Relaxed structures: Zr8Ge2C3N3

One point defect at a time was put into Zr8Ge2C3N3: Ge-on-N antisite (site 2 of 2); Ge vacancy; Zr vacancy (next to 6 N). The perfect cell has 48 atoms. Its lattice was held, and the atoms relaxed.

Zr8Ge2C3N3 (P-3m1), relaxed in r2SCAN+SOC:
{"group": "P-3m1", "cell": {"a": 3.308, "c": 24.277}, "sites": [["C", "1a", 0, 0, 0], ["C", "2d", "1/3", "2/3", 0.8856], ["Ge", "2d", "1/3", "2/3", 0.2526], ["N", "1b", 0, 0, 0.5], ["N", "2d", "1/3", "2/3", 0.6069], ["Zr", "2c", 0, 0, 0.1643], ["Zr", "2c", 0, 0, 0.3412], ["Zr", "2d", "1/3", "2/3", 0.0548], ["Zr", "2d", "1/3", "2/3", 0.4447]]}

A neutral Ge-on-N antisite (site 2 of 2) in Zr8Ge2C3N3 (P-3m1), 48-atom cell, relaxed in r2SCAN:
{"group": "P31m", "cell": {"a": 5.728, "c": 24.285}, "sites": [["C", "1a", 0, 0, 0.8882], ["C", "2b", "1/3", "2/3", 0.8877], ["C", "3c", 0, 0.3333, 0.115], ["C", "3c", 0, 0.6668, 0.0014], ["Ge", "1a", 0, 0, 0.2512], ["Ge", "1a", 0, 0, 0.6128], ["Ge", "2b", "1/3", "2/3", 0.2514], ["Ge", "3c", 0, 0.2953, 0.7509], ["N", "2b", "1/3", "2/3", 0.6067], ["N", "3c", 0, 0.3326, 0.3897], ["N", "3c", 0, 0.6675, 0.4951], ["Zr", "1a", 0, 0, 0.0557], ["Zr", "1a", 0, 0, 0.4432], ["Zr", "2b", "1/3", "2/3", 0.0557], ["Zr", "2b", "1/3", "2/3", 0.4404], ["Zr", "3c", 0, 0.3324, 0.9471], ["Zr", "3c", 0, 0.3546, 0.5505], ["Zr", "3c", 0, 0.6262, 0.6643], ["Zr", "3c", 0, 0.6641, 0.8386], ["Zr", "3c", 0, 0.6666, 0.1644], ["Zr", "3c", 0, 0.6677, 0.3382]]}

A neutral Ge-on-N antisite (site 2 of 2) in Zr8Ge2C3N3 (P-3m1), 48-atom cell, relaxed in PBEsol:
{"group": "P31m", "cell": {"a": 5.671, "c": 24.178}, "sites": [["C", "1a", 0, 0, 0.8885], ["C", "2b", "1/3", "2/3", 0.8883], ["C", "3c", 0, 0.3334, 0.1143], ["C", "3c", 0, 0.6668, 0.0014], ["Ge", "1a", 0, 0, 0.251], ["Ge", "1a", 0, 0, 0.6127], ["Ge", "2b", "1/3", "2/3", 0.2511], ["Ge", "3c", 0, 0.2993, 0.7511], ["N", "2b", "1/3", "2/3", 0.6071], ["N", "3c", 0, 0.333, 0.3895], ["N", "3c", 0, 0.6687, 0.4954], ["Zr", "1a", 0, 0, 0.0555], ["Zr", "1a", 0, 0, 0.4432], ["Zr", "2b", "1/3", "2/3", 0.0555], ["Zr", "2b", "1/3", "2/3", 0.4409], ["Zr", "3c", 0, 0.3327, 0.9472], ["Zr", "3c", 0, 0.3548, 0.5502], ["Zr", "3c", 0, 0.6259, 0.664], ["Zr", "3c", 0, 0.6642, 0.839], ["Zr", "3c", 0, 0.6666, 0.1639], ["Zr", "3c", 0, 0.6675, 0.3386]]}

A neutral Ge-on-N antisite (site 2 of 2) in Zr8Ge2C3N3 (P-3m1), 48-atom cell, relaxed in r2SCAN+SOC:
{"group": "P31m", "cell": {"a": 5.729, "c": 24.277}, "sites": [["C", "1a", 0, 0, 0.8882], ["C", "2b", "1/3", "2/3", 0.8877], ["C", "3c", 0, 0.3333, 0.115], ["C", "3c", 0, 0.6668, 0.0014], ["Ge", "1a", 0, 0, 0.2512], ["Ge", "1a", 0, 0, 0.6128], ["Ge", "2b", "1/3", "2/3", 0.2513], ["Ge", "3c", 0, 0.2949, 0.7509], ["N", "2b", "1/3", "2/3", 0.6068], ["N", "3c", 0, 0.3326, 0.3896], ["N", "3c", 0, 0.6675, 0.4951], ["Zr", "1a", 0, 0, 0.0557], ["Zr", "1a", 0, 0, 0.4432], ["Zr", "2b", "1/3", "2/3", 0.0557], ["Zr", "2b", "1/3", "2/3", 0.4404], ["Zr", "3c", 0, 0.3324, 0.9471], ["Zr", "3c", 0, 0.3546, 0.5505], ["Zr", "3c", 0, 0.6261, 0.6643], ["Zr", "3c", 0, 0.6641, 0.8386], ["Zr", "3c", 0, 0.6666, 0.1644], ["Zr", "3c", 0, 0.6677, 0.3382]]}

A neutral Ge vacancy in Zr8Ge2C3N3 (P-3m1), 48-atom cell, relaxed in r2SCAN:
{"group": "P31m", "cell": {"a": 5.728, "c": 24.285}, "sites": [["C", "1a", 0, 0, 0.887], ["C", "2b", "1/3", "2/3", 0.887], ["C", "3c", 0, 0.3371, 0.118], ["C", "3c", 0, 0.6675, 0.0022], ["Ge", "2b", "1/3", "2/3", 0.2531], ["Ge", "3c", 0, 0.3336, 0.7475], ["N", "1a", 0, 0, 0.6053], ["N", "2b", "1/3", "2/3", 0.6053], ["N", "3c", 0, 0.3396, 0.3899], ["N", "3c", 0, 0.6676, 0.498], ["Zr", "1a", 0, 0, 0.0567], ["Zr", "1a", 0, 0, 0.4418], ["Zr", "2b", "1/3", "2/3", 0.0569], ["Zr", "2b", "1/3", "2/3", 0.4422], ["Zr", "3c", 0, 0.3331, 0.5536], ["Zr", "3c", 0, 0.3335, 0.9473], ["Zr", "3c", 0, 0.664, 0.1664], ["Zr", "3c", 0, 0.666, 0.3381], ["Zr", "3c", 0, 0.6666, 0.6578], ["Zr", "3c", 0, 0.6668, 0.8372]]}

A neutral Ge vacancy in Zr8Ge2C3N3 (P-3m1), 48-atom cell, relaxed in PBEsol:
{"group": "P31m", "cell": {"a": 5.671, "c": 24.178}, "sites": [["C", "1a", 0, 0, 0.8876], ["C", "2b", "1/3", "2/3", 0.8876], ["C", "3c", 0, 0.3368, 0.1172], ["C", "3c", 0, 0.6673, 0.0022], ["Ge", "2b", "1/3", "2/3", 0.2529], ["Ge", "3c", 0, 0.3339, 0.7477], ["N", "1a", 0, 0, 0.6056], ["N", "2b", "1/3", "2/3", 0.6056], ["N", "3c", 0, 0.3385, 0.3895], ["N", "3c", 0, 0.6676, 0.498], ["Zr", "1a", 0, 0, 0.0566], ["Zr", "1a", 0, 0, 0.442], ["Zr", "2b", "1/3", "2/3", 0.0567], ["Zr", "2b", "1/3", "2/3", 0.4426], ["Zr", "3c", 0, 0.3331, 0.5532], ["Zr", "3c", 0, 0.3334, 0.9474], ["Zr", "3c", 0, 0.6647, 0.1659], ["Zr", "3c", 0, 0.6648, 0.3388], ["Zr", "3c", 0, 0.6667, 0.6574], ["Zr", "3c", 0, 0.6668, 0.8377]]}

A neutral Ge vacancy in Zr8Ge2C3N3 (P-3m1), 48-atom cell, relaxed in r2SCAN+SOC:
{"group": "P31m", "cell": {"a": 5.729, "c": 24.277}, "sites": [["C", "1a", 0, 0, 0.887], ["C", "2b", "1/3", "2/3", 0.887], ["C", "3c", 0, 0.3371, 0.118], ["C", "3c", 0, 0.6675, 0.0022], ["Ge", "2b", "1/3", "2/3", 0.2531], ["Ge", "3c", 0, 0.3335, 0.7476], ["N", "1a", 0, 0, 0.6053], ["N", "2b", "1/3", "2/3", 0.6053], ["N", "3c", 0, 0.3396, 0.3898], ["N", "3c", 0, 0.6676, 0.498], ["Zr", "1a", 0, 0, 0.0567], ["Zr", "1a", 0, 0, 0.4418], ["Zr", "2b", "1/3", "2/3", 0.0569], ["Zr", "2b", "1/3", "2/3", 0.4421], ["Zr", "3c", 0, 0.3331, 0.5536], ["Zr", "3c", 0, 0.3335, 0.9473], ["Zr", "3c", 0, 0.6641, 0.1664], ["Zr", "3c", 0, 0.666, 0.3381], ["Zr", "3c", 0, 0.6666, 0.6578], ["Zr", "3c", 0, 0.6668, 0.8372]]}

A neutral Zr vacancy (next to 6 N) in Zr8Ge2C3N3 (P-3m1), 48-atom cell, relaxed in r2SCAN:
{"group": "P31m", "cell": {"a": 5.728, "c": 24.285}, "sites": [["C", "1a", 0, 0, 0.8857], ["C", "2b", "1/3", "2/3", 0.8857], ["C", "3c", 0, 0.333, 0.1151], ["C", "3c", 0, 0.6666, 0.0003], ["Ge", "1a", 0, 0, 0.2529], ["Ge", "2b", "1/3", "2/3", 0.2548], ["Ge", "3c", 0, 0.3344, 0.747], ["N", "1a", 0, 0, 0.606], ["N", "2b", "1/3", "2/3", 0.6053], ["N", "3c", 0, 0.3505, 0.3909], ["N", "3c", 0, 0.649, 0.5024], ["Zr", "1a", 0, 0, 0.0551], ["Zr", "2b", "1/3", "2/3", 0.055], ["Zr", "2b", "1/3", "2/3", 0.4445], ["Zr", "3c", 0, 0.3246, 0.5518], ["Zr", "3c", 0, 0.3333, 0.9456], ["Zr", "3c", 0, 0.6663, 0.1645], ["Zr", "3c", 0, 0.6667, 0.6583], ["Zr", "3c", 0, 0.6668, 0.836], ["Zr", "3c", 0, 0.6828, 0.343]]}

A neutral Zr vacancy (next to 6 N) in Zr8Ge2C3N3 (P-3m1), 48-atom cell, relaxed in PBEsol:
{"group": "P31m", "cell": {"a": 5.671, "c": 24.178}, "sites": [["C", "1a", 0, 0, 0.8863], ["C", "2b", "1/3", "2/3", 0.8863], ["C", "3c", 0, 0.333, 0.1144], ["C", "3c", 0, 0.6666, 0.0003], ["Ge", "1a", 0, 0, 0.2529], ["Ge", "2b", "1/3", "2/3", 0.2546], ["Ge", "3c", 0, 0.3339, 0.747], ["N", "1a", 0, 0, 0.6064], ["N", "2b", "1/3", "2/3", 0.6054], ["N", "3c", 0, 0.3474, 0.3912], ["N", "3c", 0, 0.6515, 0.5021], ["Zr", "1a", 0, 0, 0.0549], ["Zr", "2b", "1/3", "2/3", 0.0548], ["Zr", "2b", "1/3", "2/3", 0.445], ["Zr", "3c", 0, 0.3244, 0.5517], ["Zr", "3c", 0, 0.3333, 0.9457], ["Zr", "3c", 0, 0.6662, 0.164], ["Zr", "3c", 0, 0.6665, 0.6578], ["Zr", "3c", 0, 0.6667, 0.8364], ["Zr", "3c", 0, 0.6812, 0.3436]]}

A neutral Zr vacancy (next to 6 N) in Zr8Ge2C3N3 (P-3m1), 48-atom cell, relaxed in r2SCAN+SOC:
{"group": "P31m", "cell": {"a": 5.729, "c": 24.277}, "sites": [["C", "1a", 0, 0, 0.8857], ["C", "2b", "1/3", "2/3", 0.8857], ["C", "3c", 0, 0.333, 0.1151], ["C", "3c", 0, 0.6666, 0.0003], ["Ge", "1a", 0, 0, 0.2529], ["Ge", "2b", "1/3", "2/3", 0.2548], ["Ge", "3c", 0, 0.3346, 0.747], ["N", "1a", 0, 0, 0.606], ["N", "2b", "1/3", "2/3", 0.6053], ["N", "3c", 0, 0.3505, 0.3909], ["N", "3c", 0, 0.649, 0.5024], ["Zr", "1a", 0, 0, 0.0551], ["Zr", "2b", "1/3", "2/3", 0.055], ["Zr", "2b", "1/3", "2/3", 0.4445], ["Zr", "3c", 0, 0.3245, 0.5518], ["Zr", "3c", 0, 0.3333, 0.9456], ["Zr", "3c", 0, 0.6663, 0.1645], ["Zr", "3c", 0, 0.6668, 0.6583], ["Zr", "3c", 0, 0.6668, 0.836], ["Zr", "3c", 0, 0.6828, 0.343]]}
